Computed properties of Ba2CaPbNb4O12 (I4/mmm)

This crystal was modelled from SrCaHf2O6 (P4/mmm; itself made from SrTiO3 by substitution) by replacing Hf by Nb, then replacing Sr by Ba, then replacing 50% of the Ca by Pb in an ordered pattern.

Our DFT code relaxed the cell in PBEsol, with our DFT code's soft PAW datasets, plane waves to 420 eV, Gaussian smearing of 0.1 eV. A copy was also relaxed with the machine-learned potential SevenNet-0.

Computing times, on virtual CPUs of a shared Intel Xeon (Granite Rapids) server
Method | k-points | One run
PBEsol (our DFT code) | 5×5×5 | 47 s on 1 CPU
revTPSS (VASP) | 5×5×5 | not given
SevenNet-0 | n/a | under 1 s on 1 CPU
One run is the wall time to compute the 20-atom cell from scratch, at fixed geometry with those k-points, plus any analysis of its bands, orbitals and charges, which differs between methods.

The density of states is a broadened average over interpolated bands, and can be 20% or more from the value at the Fermi level itself.

The crystal is tetragonal (I4/mmm). Its primitive cell in extended XYZ format, in Å:
20
Lattice="0 0 5.7201 0 -5.7201 0 8.0717 2.8601 -2.8601" pbc="T T T"
O 1.97 -4.276 1.444
O 1.97 -1.444 4.276
O 1.97 -4.276 4.276
O 1.97 -1.444 1.444
O 0 -2.86 0
O 0 0 2.86
O 6.102 1.416 1.416
O 6.102 -1.416 -1.416
O 6.102 1.416 -1.416
O 6.102 -1.416 1.416
O 4.036 -2.86 0
O 4.036 0 2.86
Pb 0 0 0
Ca 0 -2.86 2.86
Ba 4.031 0 0
Ba 4.041 -2.86 2.86
Nb 1.992 -2.86 0
Nb 1.992 0 2.86
Nb 6.08 -2.86 0
Nb 6.08 0 2.86

Property | PBEsol | SevenNet-0
Formation energy (eV/atom) | −2.698 | −2.566
Volume per atom (Å³) | 13.21 | 13.94
Bulk modulus (GPa) | 190 | 169
Density of states within 0.4 eV of E_F (states/eV per atom) | 0.26 | n/a
Shear modulus (GPa) | 71 | 59
Debye temperature from elasticity (K) | 457 | 421

It has no band gap in PBEsol, and the states at the Fermi level are mainly Nb d.

At 0 K, PBEsol finds it unstable, with imaginary vibration at the zone centre (down to 78i cm⁻¹).